Relaxed structures: GaAs

The crystal structure of GaAs was changed from NiAs type to wurtzite, zinc blende or Pa-3. The composition was held, and the atoms and the lattice relaxed within each structure's symmetry.

GaAs (Pa-3), relaxed in PBE:
{"group": "Pa-3", "cell": {"a": 7.047}, "sites": [["As", "8c", 0.1402, 0.1402, 0.1402], ["Ga", "8c", 0.1592, 0.6592, 0.8408]]}
